Relaxed structures: TiTaCr4

In TiTaCr4, one Ti atom in 4 was replaced by Sc, Mn or Hf. All runs used one cell of 24 atoms, in which the atoms and the lattice relaxed.

TiTaCr4 (F-43m), relaxed in r2SCAN+rVV10 (our DFT code):
{"group": "F-43m", "cell": {"a": 6.84}, "sites": [["Cr", "16e", 0.1251, 0.1251, 0.6251], ["Ta", "4c", 0.25, 0.25, 0.25], ["Ti", "4a", 0, 0, 0]]}

TiTaCr4 (F-43m), relaxed in TM (VASP):
{"group": "F-43m", "cell": {"a": 6.831}, "sites": [["Cr", "16e", 0.125, 0.125, 0.625], ["Ta", "4c", 0.25, 0.25, 0.25], ["Ti", "4a", 0, 0, 0]]}

TiTaCr4 (F-43m), relaxed in HSE06 (our DFT code):
{"group": "F-43m", "cell": {"a": 6.819}, "sites": [["Cr", "16e", 0.1251, 0.1251, 0.6251], ["Ta", "4c", 0.25, 0.25, 0.25], ["Ti", "4a", 0, 0, 0]]}

Sc substituting for Ti in TiTaCr4 (F-43m), 1 in 4, relaxed in r2SCAN (our DFT code):
{"group": "P-43m", "cell": {"a": 6.881}, "sites": [["Cr", "4e", 0.3755, 0.3755, 0.6245], ["Cr", "12i", 0.1262, 0.1262, 0.6232], ["Sc", "1a", 0, 0, 0], ["Ta", "4e", 0.2511, 0.2511, 0.2511], ["Ti", "3c", 0, 0.5, 0.5]]}

Sc substituting for Ti in TiTaCr4 (F-43m), 1 in 4, relaxed in PBEsol (our DFT code):
{"group": "P-43m", "cell": {"a": 6.84}, "sites": [["Cr", "4e", 0.3755, 0.3755, 0.6245], ["Cr", "12i", 0.1262, 0.1262, 0.6232], ["Sc", "1a", 0, 0, 0], ["Ta", "4e", 0.2511, 0.2511, 0.2511], ["Ti", "3c", 0, 0.5, 0.5]]}

Sc substituting for Ti in TiTaCr4 (F-43m), 1 in 4, relaxed in r2SCAN+rVV10 (our DFT code):
{"group": "P-43m", "cell": {"a": 6.865}, "sites": [["Cr", "4e", 0.3755, 0.3755, 0.6245], ["Cr", "12i", 0.1262, 0.1262, 0.6232], ["Sc", "1a", 0, 0, 0], ["Ta", "4e", 0.251, 0.251, 0.251], ["Ti", "3c", 0, 0.5, 0.5]]}

Sc substituting for Ti in TiTaCr4 (F-43m), 1 in 4, relaxed in TM (VASP):
{"group": "P-43m", "cell": {"a": 6.856}, "sites": [["Cr", "4e", 0.3755, 0.3755, 0.6245], ["Cr", "12i", 0.1262, 0.1262, 0.6231], ["Sc", "1a", 0, 0, 0], ["Ta", "4e", 0.2512, 0.2512, 0.2512], ["Ti", "3c", 0, 0.5, 0.5]]}

Sc substituting for Ti in TiTaCr4 (F-43m), 1 in 4, relaxed in HSE06 (our DFT code):
{"group": "P-43m", "cell": {"a": 6.844}, "sites": [["Cr", "4e", 0.3755, 0.3755, 0.6245], ["Cr", "12i", 0.1263, 0.1263, 0.6232], ["Sc", "1a", 0, 0, 0], ["Ta", "4e", 0.2509, 0.2509, 0.2509], ["Ti", "3c", 0, 0.5, 0.5]]}

Mn substituting for Ti in TiTaCr4 (F-43m), 1 in 4, spin-polarized, relaxed in r2SCAN (our DFT code):
{"group": "P-43m", "cell": {"a": 6.841}, "sites": [["Cr", "4e", 0.3742, 0.3742, 0.6258], ["Cr", "12i", 0.1245, 0.1245, 0.6258], ["Mn", "1a", 0, 0, 0], ["Ta", "4e", 0.2487, 0.2487, 0.2487], ["Ti", "3c", 0, 0.5, 0.5]]}

Mn substituting for Ti in TiTaCr4 (F-43m), 1 in 4, spin-polarized, relaxed in PBEsol (our DFT code):
{"group": "P-43m", "cell": {"a": 6.793}, "sites": [["Cr", "4e", 0.3742, 0.3742, 0.6258], ["Cr", "12i", 0.1242, 0.1242, 0.6263], ["Mn", "1a", 0, 0, 0], ["Ta", "4e", 0.2483, 0.2483, 0.2483], ["Ti", "3c", 0, 0.5, 0.5]]}

Mn substituting for Ti in TiTaCr4 (F-43m), 1 in 4, spin-polarized, relaxed in r2SCAN+rVV10 (our DFT code):
{"group": "P-43m", "cell": {"a": 6.824}, "sites": [["Cr", "4e", 0.3742, 0.3742, 0.6258], ["Cr", "12i", 0.1244, 0.1244, 0.6259], ["Mn", "1a", 0, 0, 0], ["Ta", "4e", 0.2486, 0.2486, 0.2486], ["Ti", "3c", 0, 0.5, 0.5]]}

Mn substituting for Ti in TiTaCr4 (F-43m), 1 in 4, spin-polarized, relaxed in TM (VASP):
{"group": "P-43m", "cell": {"a": 6.809}, "sites": [["Cr", "4e", 0.3741, 0.3741, 0.6259], ["Cr", "12i", 0.1242, 0.1242, 0.6262], ["Mn", "1a", 0, 0, 0], ["Ta", "4e", 0.2483, 0.2483, 0.2483], ["Ti", "3c", 0, 0.5, 0.5]]}

Hf substituting for Ti in TiTaCr4 (F-43m), 1 in 4, relaxed in r2SCAN (our DFT code):
{"group": "P-43m", "cell": {"a": 6.886}, "sites": [["Cr", "4e", 0.3754, 0.3754, 0.6246], ["Cr", "12i", 0.1263, 0.1263, 0.6229], ["Hf", "1a", 0, 0, 0], ["Ta", "4e", 0.2519, 0.2519, 0.2519], ["Ti", "3c", 0, 0.5, 0.5]]}

Hf substituting for Ti in TiTaCr4 (F-43m), 1 in 4, relaxed in PBEsol (our DFT code):
{"group": "P-43m", "cell": {"a": 6.845}, "sites": [["Cr", "4e", 0.3754, 0.3754, 0.6246], ["Cr", "12i", 0.1263, 0.1263, 0.6228], ["Hf", "1a", 0, 0, 0], ["Ta", "4e", 0.252, 0.252, 0.252], ["Ti", "3c", 0, 0.5, 0.5]]}

Hf substituting for Ti in TiTaCr4 (F-43m), 1 in 4, relaxed in r2SCAN+rVV10 (our DFT code):
{"group": "P-43m", "cell": {"a": 6.869}, "sites": [["Cr", "4e", 0.3754, 0.3754, 0.6246], ["Cr", "12i", 0.1263, 0.1263, 0.6229], ["Hf", "1a", 0, 0, 0], ["Ta", "4e", 0.2519, 0.2519, 0.2519], ["Ti", "3c", 0, 0.5, 0.5]]}

Hf substituting for Ti in TiTaCr4 (F-43m), 1 in 4, relaxed in TM (VASP):
{"group": "P-43m", "cell": {"a": 6.859}, "sites": [["Cr", "4e", 0.3754, 0.3754, 0.6246], ["Cr", "12i", 0.1262, 0.1262, 0.623], ["Hf", "1a", 0, 0, 0], ["Ta", "4e", 0.2518, 0.2518, 0.2518], ["Ti", "3c", 0, 0.5, 0.5]]}

Hf substituting for Ti in TiTaCr4 (F-43m), 1 in 4, relaxed in HSE06 (our DFT code):
{"group": "P-43m", "cell": {"a": 6.85}, "sites": [["Cr", "4e", 0.3756, 0.3756, 0.6244], ["Cr", "12i", 0.1265, 0.1265, 0.6227], ["Hf", "1a", 0, 0, 0], ["Ta", "4e", 0.2521, 0.2521, 0.2521], ["Ti", "3c", 0, 0.5, 0.5]]}
